Relaxed structures: La4Pt

In La4Pt, one Pt atom in 5 was replaced by Zn or Ag. All runs used one cell of 25 atoms, in which the atoms and the lattice relaxed.

La4Pt (I4/m), relaxed in r2SCAN (our DFT code):
{"group": "I4/m", "cell": {"a": 9.334, "c": 3.786}, "sites": [["La", "8h", 0.074, 0.2561, 0.5], ["Pt", "2a", 0, 0, 0]]}

La4Pt (I4/m), relaxed in SOGGA (VASP):
{"group": "I4/m", "cell": {"a": 8.882, "c": 3.708}, "sites": [["La", "8h", 0.0806, 0.266, 0.5], ["Pt", "2a", 0, 0, 0]]}

La4Pt (I4/m), relaxed in r2SCAN+SOC (our DFT code):
{"group": "I4/m", "cell": {"a": 9.34, "c": 3.789}, "sites": [["La", "8h", 0.0735, 0.7444, 0.5], ["Pt", "2a", 0, 0, 0]]}

La4Pt (I4/m), relaxed in HSE06 (our DFT code):
{"group": "I4/m", "cell": {"a": 9.44, "c": 3.79}, "sites": [["La", "8h", 0.0699, 0.2532, 0.5], ["Pt", "2a", 0, 0, 0]]}

La4Pt (I4/m), relaxed in HSE03 (our DFT code):
{"group": "I4/m", "cell": {"a": 9.429, "c": 3.79}, "sites": [["La", "8h", 0.0708, 0.2538, 0.5], ["Pt", "2a", 0, 0, 0]]}

Zn substituting for Pt in La4Pt (I4/m), 1 in 5, relaxed in r2SCAN (our DFT code):
{"group": "I4/m", "cell": {"a": 9.311, "c": 18.937}, "sites": [["La", "8h", 0.0824, 0.7423, 0.5], ["La", "16i", 0.0745, 0.7462, 0.2987], ["La", "16i", 0.0751, 0.7346, 0.1024], ["Pt", "4e", 0, 0, 0.1903], ["Pt", "4e", 0, 0, 0.4013], ["Zn", "2a", 0, 0, 0]]}

Zn substituting for Pt in La4Pt (I4/m), 1 in 5, relaxed in PBEsol (our DFT code):
{"group": "I4/m", "cell": {"a": 9.018, "c": 18.538}, "sites": [["La", "8h", 0.0843, 0.738, 0.5], ["La", "16i", 0.0778, 0.7396, 0.2981], ["La", "16i", 0.0781, 0.7279, 0.1014], ["Pt", "4e", 0, 0, 0.1886], ["Pt", "4e", 0, 0, 0.3996], ["Zn", "2a", 0, 0, 0]]}

Zn substituting for Pt in La4Pt (I4/m), 1 in 5, relaxed in SOGGA (VASP):
{"group": "I4/m", "cell": {"a": 8.955, "c": 18.444}, "sites": [["La", "8h", 0.0842, 0.7371, 0.5], ["La", "16i", 0.0779, 0.7389, 0.298], ["La", "16i", 0.0786, 0.7272, 0.1014], ["Pt", "4e", 0, 0, 0.1888], ["Pt", "4e", 0, 0, 0.3997], ["Zn", "2a", 0, 0, 0]]}

Zn substituting for Pt in La4Pt (I4/m), 1 in 5, relaxed in r2SCAN+SOC (our DFT code):
{"group": "I4/m", "cell": {"a": 9.323, "c": 18.949}, "sites": [["La", "8h", 0.0824, 0.7427, 0.5], ["La", "16i", 0.0736, 0.7472, 0.2987], ["La", "16i", 0.0747, 0.735, 0.1025], ["Pt", "4e", 0, 0, 0.1896], ["Pt", "4e", 0, 0, 0.4019], ["Zn", "2a", 0, 0, 0]]}

Zn substituting for Pt in La4Pt (I4/m), 1 in 5, relaxed in HSE06 (our DFT code):
{"group": "I4/m", "cell": {"a": 9.43, "c": 18.97}, "sites": [["La", "8h", 0.0805, 0.7446, 0.5], ["La", "16i", 0.0709, 0.736, 0.103], ["La", "16i", 0.071, 0.751, 0.2989], ["Pt", "4e", 0, 0, 0.1865], ["Pt", "4e", 0, 0, 0.4034], ["Zn", "2a", 0, 0, 0]]}

Zn substituting for Pt in La4Pt (I4/m), 1 in 5, relaxed in HSE03 (our DFT code):
{"group": "I4/m", "cell": {"a": 9.422, "c": 18.956}, "sites": [["La", "8h", 0.0808, 0.7444, 0.5], ["La", "16i", 0.0716, 0.7354, 0.1029], ["La", "16i", 0.0719, 0.7503, 0.2989], ["Pt", "4e", 0, 0, 0.1866], ["Pt", "4e", 0, 0, 0.4029], ["Zn", "2a", 0, 0, 0]]}

Ag substituting for Pt in La4Pt (I4/m), 1 in 5, relaxed in r2SCAN (our DFT code):
{"group": "I4/m", "cell": {"a": 9.32, "c": 18.985}, "sites": [["Ag", "2a", 0, 0, 0], ["La", "8h", 0.0811, 0.7424, 0.5], ["La", "16i", 0.0741, 0.7464, 0.2986], ["La", "16i", 0.0757, 0.7339, 0.1034], ["Pt", "4e", 0, 0, 0.1914], ["Pt", "4e", 0, 0, 0.4014]]}

Ag substituting for Pt in La4Pt (I4/m), 1 in 5, relaxed in PBEsol (our DFT code):
{"group": "I4/m", "cell": {"a": 9.0, "c": 18.602}, "sites": [["Ag", "2a", 0, 0, 0], ["La", "8h", 0.0838, 0.7371, 0.5], ["La", "16i", 0.0774, 0.739, 0.2979], ["La", "16i", 0.0802, 0.7264, 0.1024], ["Pt", "4e", 0, 0, 0.1902], ["Pt", "4e", 0, 0, 0.3998]]}

Ag substituting for Pt in La4Pt (I4/m), 1 in 5, relaxed in SOGGA (VASP):
{"group": "I4/m", "cell": {"a": 8.939, "c": 18.498}, "sites": [["Ag", "2a", 0, 0, 0], ["La", "8h", 0.0839, 0.7363, 0.5], ["La", "16i", 0.0773, 0.7384, 0.2977], ["La", "16i", 0.0807, 0.7255, 0.1023], ["Pt", "4e", 0, 0, 0.1898], ["Pt", "4e", 0, 0, 0.3999]]}

Ag substituting for Pt in La4Pt (I4/m), 1 in 5, relaxed in r2SCAN+SOC (our DFT code):
{"group": "I4/m", "cell": {"a": 9.33, "c": 19.003}, "sites": [["Ag", "2a", 0, 0, 0], ["La", "8h", 0.081, 0.7429, 0.5], ["La", "16i", 0.0733, 0.7474, 0.2986], ["La", "16i", 0.0753, 0.7343, 0.1036], ["Pt", "4e", 0, 0, 0.1912], ["Pt", "4e", 0, 0, 0.402]]}

Ag substituting for Pt in La4Pt (I4/m), 1 in 5, relaxed in HSE06 (our DFT code):
{"group": "I4/m", "cell": {"a": 9.432, "c": 19.036}, "sites": [["Ag", "2a", 0, 0, 0], ["La", "8h", 0.0778, 0.7448, 0.5], ["La", "16i", 0.0711, 0.7506, 0.2988], ["La", "16i", 0.0711, 0.7361, 0.104], ["Pt", "4e", 0, 0, 0.1903], ["Pt", "4e", 0, 0, 0.4029]]}

Ag substituting for Pt in La4Pt (I4/m), 1 in 5, relaxed in HSE03 (our DFT code):
{"group": "I4/m", "cell": {"a": 9.425, "c": 19.019}, "sites": [["Ag", "2a", 0, 0, 0], ["La", "8h", 0.0785, 0.7445, 0.5], ["La", "16i", 0.0718, 0.7354, 0.1039], ["La", "16i", 0.0718, 0.75, 0.2988], ["Pt", "4e", 0, 0, 0.1902], ["Pt", "4e", 0, 0, 0.4027]]}
